Relaxed structures: Pb7S3Se4

One point defect at a time was put into Pb7S3Se4: S vacancy (site 2 of 2); Se-on-S antisite (site 2 of 2); Pb vacancy (next to 2 S and 4 Se). The perfect cell has 28 atoms. Its lattice was held, and the atoms relaxed.

Pb7S3Se4 (C2/m), relaxed in r2SCAN (our DFT code):
{"group": "C2/m", "cell": {"a": 18.769, "b": 4.308, "c": 10.549, "beta": 112.0}, "sites": [["Pb", "2a", 0, 0, 0], ["Pb", "4i", 0.0711, 0.5, 0.7133], ["Pb", "4i", 0.141, 0, 0.4334], ["Pb", "4i", 0.2133, 0.5, 0.1311], ["S", "2c", 0, 0, 0.5], ["S", "4i", 0.1398, 0, 0.923], ["Se", "4i", 0.0733, 0.5, 0.2152], ["Se", "4i", 0.2171, 0.5, 0.6496]]}

Pb7S3Se4 (C2/m), relaxed in LDA (CP2K):
{"group": "C2/m", "cell": {"a": 18.25, "b": 4.189, "c": 10.249, "beta": 111.98}, "sites": [["Pb", "2a", 0, 0, 0], ["Pb", "4i", 0.0708, 0.5, 0.7128], ["Pb", "4i", 0.1413, 0, 0.4336], ["Pb", "4i", 0.2132, 0.5, 0.1305], ["S", "2c", 0, 0, 0.5], ["S", "4i", 0.1394, 0, 0.9226], ["Se", "4i", 0.0735, 0.5, 0.2152], ["Se", "4i", 0.2174, 0.5, 0.6498]]}

A neutral S vacancy (site 2 of 2) in Pb7S3Se4 (C2/m), 28-atom cell, relaxed in r2SCAN (our DFT code):
27
Lattice="0 -8.6161 0 9.3845 -2.154 -0.0005 -3.9519 -4.3081 9.781" pbc="T T T"
Pb 9.308 -6.473 0.026
S 6.503 -6.413 0.705
S 6.444 -2.176 0.791
Pb 3.502 -6.363 1.204
Pb 3.528 -2.261 1.263
Se 0.558 -6.445 2.087
Se 0.54 -2.161 2.108
Pb 6.926 -8.662 2.84
Pb 6.952 -4.266 2.814
Se 3.933 -8.633 3.403
Se 3.94 -4.309 3.365
Pb 0.962 -8.622 4.231
Pb 0.956 -4.314 4.246
S 7.388 -10.722 4.844
S -1.95 -4.337 4.986
Pb 4.52 -10.736 5.529
Pb 4.446 -6.504 5.555
Se 1.48 -10.761 6.385
Se 1.504 -6.462 6.352
Pb -1.514 -6.389 6.959
Pb -1.447 -10.824 7.056
Se 4.895 -8.616 7.649
Se 4.892 -12.928 7.698
Pb 1.982 -12.944 8.477
Pb 1.81 -8.642 8.583
S -1.056 -12.895 8.978
Pb -3.917 -4.314 9.769

A neutral S vacancy (site 2 of 2) in Pb7S3Se4 (C2/m), 28-atom cell, relaxed in PBEsol (our DFT code) (doubtful: it relaxed to a cell whose proportions differ from the given one's by over 8%):
27
Lattice="0 -8.5129 0 9.2715 -2.1282 0.0021 -3.9017 -4.2564 9.657" pbc="T T T"
Pb 0.009 -8.513 0
Pb 9.271 -6.394 0.002
S 6.431 -6.371 0.744
S 6.385 -2.128 0.756
Pb 3.462 -6.348 1.208
Pb 3.457 -2.185 1.196
Se 0.554 -6.371 2.075
Se 0.55 -2.144 2.073
Pb 6.86 -8.513 2.788
Pb 6.861 -4.246 2.792
Se 3.882 -8.517 3.313
Se 3.892 -4.263 3.346
Pb 0.93 -8.516 4.189
Pb 0.945 -4.254 4.2
S -1.956 -8.503 4.849
S -1.949 -4.255 4.888
Pb 4.44 -10.627 5.452
Pb 4.403 -6.407 5.461
Se 1.479 -10.624 6.298
Se 1.468 -6.4 6.293
Pb -1.463 -10.643 6.914
Pb -1.494 -6.366 6.907
Se 4.845 -12.771 7.575
Se 4.794 -8.523 7.587
Pb 1.935 -12.773 8.399
Pb 1.847 -8.503 8.454
S -1.016 -12.767 8.902

A neutral S vacancy (site 2 of 2) in Pb7S3Se4 (C2/m), 28-atom cell, relaxed in LDA (CP2K):
27
Lattice="0 -8.3779 0 9.1249 -2.0945 0.0027 -3.8393 -4.189 9.5032" pbc="T T T"
Pb 0.008 -8.376 0
S 6.339 -6.269 0.731
S 6.286 -2.092 0.739
Pb 3.406 -6.24 1.189
Pb 3.4 -2.161 1.173
Se 0.546 -6.269 2.041
Se 0.542 -2.109 2.041
Pb 6.753 -8.377 2.746
Pb 6.752 -4.183 2.748
Se 3.824 -8.382 3.262
Se 3.836 -4.196 3.294
Pb 0.917 -8.383 4.12
Pb 0.928 -4.185 4.13
S -1.926 -8.367 4.772
S -1.918 -4.187 4.807
Pb 4.37 -10.458 5.37
Pb 4.33 -6.307 5.377
Se 1.453 -10.454 6.195
Se 1.446 -6.298 6.189
Pb -1.437 -10.467 6.812
Pb -1.469 -6.278 6.81
Se 4.769 -12.568 7.458
Se 4.72 -8.387 7.465
Pb 1.905 -12.574 8.26
Pb 1.803 -8.366 8.319
S -1.001 -12.564 8.762
Pb -3.835 -8.387 9.501

A neutral Se-on-S antisite (site 2 of 2) in Pb7S3Se4 (C2/m), 28-atom cell, relaxed in r2SCAN (our DFT code):
28
Lattice="0 -8.6161 0 9.3845 -2.154 -0.0005 -3.9519 -4.3081 9.781" pbc="T T T"
Pb 0.012 -8.613 0.002
Pb 9.325 -6.466 0.023
S 6.454 -2.154 0.745
S 6.427 -6.465 0.755
Pb 3.494 -6.495 1.32
Pb 3.496 -2.121 1.318
Se 0.517 -6.466 2.109
Se 0.524 -2.151 2.108
Pb 6.919 -8.625 2.805
Pb 6.913 -4.296 2.796
Se 3.926 -4.305 3.429
Se 3.929 -8.619 3.472
Pb 0.926 -8.62 4.249
Pb 0.949 -4.304 4.226
S 7.406 -10.774 4.877
S 7.405 -6.461 4.85
Pb 4.488 -6.454 5.549
Pb 4.503 -10.777 5.557
Se 1.517 -6.459 6.348
Se 1.509 -10.775 6.35
Pb -1.491 -10.812 6.937
Pb -1.487 -6.419 6.934
Se 4.908 -12.926 7.689
Se 4.937 -8.614 7.672
Pb 1.942 -12.927 8.492
Pb 1.995 -8.61 8.487
S -1.025 -12.924 9.02
Se -1.026 -8.616 9.028

A neutral Se-on-S antisite (site 2 of 2) in Pb7S3Se4 (C2/m), 28-atom cell, relaxed in PBEsol (our DFT code) (doubtful: it relaxed to a cell whose proportions differ from the given one's by over 8%):
28
Lattice="0 -8.5129 0 9.2715 -2.1282 0.0021 -3.9017 -4.2564 9.657" pbc="T T T"
Pb 0.009 -8.511 0.002
Pb 9.21 -6.387 0.026
S 6.384 -2.127 0.741
S 6.352 -6.387 0.754
Pb 3.449 -6.42 1.294
Pb 3.456 -2.092 1.291
Se 0.516 -6.389 2.086
Se 0.525 -2.125 2.084
Pb 6.837 -8.523 2.773
Pb 6.833 -4.245 2.765
Se 3.877 -8.515 3.428
Se 3.874 -4.253 3.382
Pb 0.918 -8.516 4.2
Pb 0.94 -4.253 4.18
S 7.319 -10.645 4.821
S 7.316 -6.382 4.787
Pb 4.448 -10.65 5.484
Pb 4.437 -6.375 5.476
Se 1.5 -10.645 6.278
Se 1.508 -6.382 6.275
Pb -1.476 -10.682 6.841
Pb -1.469 -6.343 6.836
Se 4.849 -12.771 7.593
Se 4.879 -8.512 7.576
Pb 1.917 -12.772 8.397
Pb 1.974 -8.508 8.391
S -1.013 -12.769 8.903
Se -1.017 -8.513 8.908

A neutral Se-on-S antisite (site 2 of 2) in Pb7S3Se4 (C2/m), 28-atom cell, relaxed in LDA (CP2K):
28
Lattice="0 -8.3779 0 9.1249 -2.0945 0.0027 -3.8393 -4.189 9.5032" pbc="T T T"
Pb 0.018 -8.377 0.009
Pb 9.078 -6.282 0.033
S 6.245 -6.286 0.732
S 6.279 -2.096 0.721
Pb 3.4 -6.314 1.283
Pb 3.415 -2.058 1.276
Se 0.501 -6.29 2.043
Se 0.508 -2.094 2.038
Pb 6.738 -8.384 2.743
Pb 6.74 -4.175 2.739
Se 3.799 -4.188 3.327
Se 3.803 -8.383 3.365
Pb 0.926 -8.378 4.137
Pb 0.938 -4.187 4.125
S 7.197 -10.479 4.736
S 7.187 -6.283 4.695
Pb 4.38 -10.479 5.406
Pb 4.376 -6.271 5.4
Se 1.474 -10.478 6.168
Se 1.478 -6.283 6.165
Pb -1.45 -10.51 6.737
Pb -1.437 -6.24 6.733
Se 4.762 -12.569 7.462
Se 4.793 -8.379 7.451
Pb 1.896 -12.565 8.28
Pb 1.949 -8.375 8.271
S -1.013 -12.569 8.754
Se -1.015 -8.38 8.753

A neutral Pb vacancy (next to 2 S and 4 Se) in Pb7S3Se4 (C2/m), 28-atom cell, relaxed in r2SCAN (our DFT code):
{"group": "P-1", "cell": {"a": 8.616, "b": 9.629, "c": 11.393, "alpha": 114.99, "beta": 100.9, "gamma": 102.93}, "sites": [["Pb", "1d", 0.5, 0, 0], ["Pb", "2i", 0.0667, 0.5737, 0.7186], ["Pb", "2i", 0.1463, 0.15, 0.4266], ["Pb", "2i", 0.2046, 0.707, 0.1303], ["Pb", "2i", 0.2875, 0.289, 0.8678], ["Pb", "2i", 0.3567, 0.8549, 0.5778], ["Pb", "2i", 0.4244, 0.4293, 0.2846], ["S", "2i", 0.1146, 0.3837, 0.0844], ["S", "2i", 0.2516, 0.495, 0.4972], ["S", "2i", 0.3866, 0.6419, 0.9228], ["Se", "2i", 0.0256, 0.7836, 0.3489], ["Se", "2i", 0.1807, 0.9273, 0.7842], ["Se", "2i", 0.332, 0.0834, 0.2204], ["Se", "2i", 0.4605, 0.2125, 0.6505]]}

A neutral Pb vacancy (next to 2 S and 4 Se) in Pb7S3Se4 (C2/m), 28-atom cell, relaxed in PBEsol (our DFT code) (doubtful: it relaxed to a cell whose proportions differ from the given one's by over 8%):
{"group": "P-1", "cell": {"a": 8.513, "b": 9.513, "c": 11.252, "alpha": 104.66, "beta": 112.23, "gamma": 102.93}, "sites": [["Pb", "1d", 0.5, 0, 0], ["Pb", "2i", 0.0748, 0.5783, 0.87], ["Pb", "2i", 0.1401, 0.145, 0.7156], ["Pb", "2i", 0.22, 0.7219, 0.5761], ["Pb", "2i", 0.2809, 0.2782, 0.427], ["Pb", "2i", 0.3509, 0.8574, 0.2837], ["Pb", "2i", 0.4178, 0.42, 0.1297], ["S", "2i", 0.0315, 0.2977, 0.9162], ["S", "2i", 0.2485, 0.0024, 0.4991], ["S", "2i", 0.4658, 0.7195, 0.0779], ["Se", "2i", 0.1108, 0.8621, 0.7812], ["Se", "2i", 0.1883, 0.4369, 0.6504], ["Se", "2i", 0.3223, 0.5653, 0.3496], ["Se", "2i", 0.3938, 0.1425, 0.2145]]}

A neutral Pb vacancy (next to 2 S and 4 Se) in Pb7S3Se4 (C2/m), 28-atom cell, relaxed in LDA (CP2K):
{"group": "P-1", "cell": {"a": 8.378, "b": 9.362, "c": 11.072, "alpha": 65.02, "beta": 67.77, "gamma": 77.07}, "sites": [["Pb", "1d", 0.5, 0, 0], ["Pb", "2i", 0.0673, 0.1429, 0.284], ["Pb", "2i", 0.1465, 0.2791, 0.5723], ["Pb", "2i", 0.2054, 0.4249, 0.8689], ["Pb", "2i", 0.288, 0.5781, 0.1319], ["Pb", "2i", 0.3577, 0.7238, 0.4205], ["Pb", "2i", 0.425, 0.8555, 0.7155], ["S", "2i", 0.1145, 0.7033, 0.9168], ["S", "2i", 0.2511, 0.0026, 0.5007], ["S", "2i", 0.3876, 0.2803, 0.078], ["Se", "2i", 0.0278, 0.5653, 0.6502], ["Se", "2i", 0.1785, 0.8585, 0.2137], ["Se", "2i", 0.328, 0.1372, 0.7823], ["Se", "2i", 0.4623, 0.4367, 0.35]]}
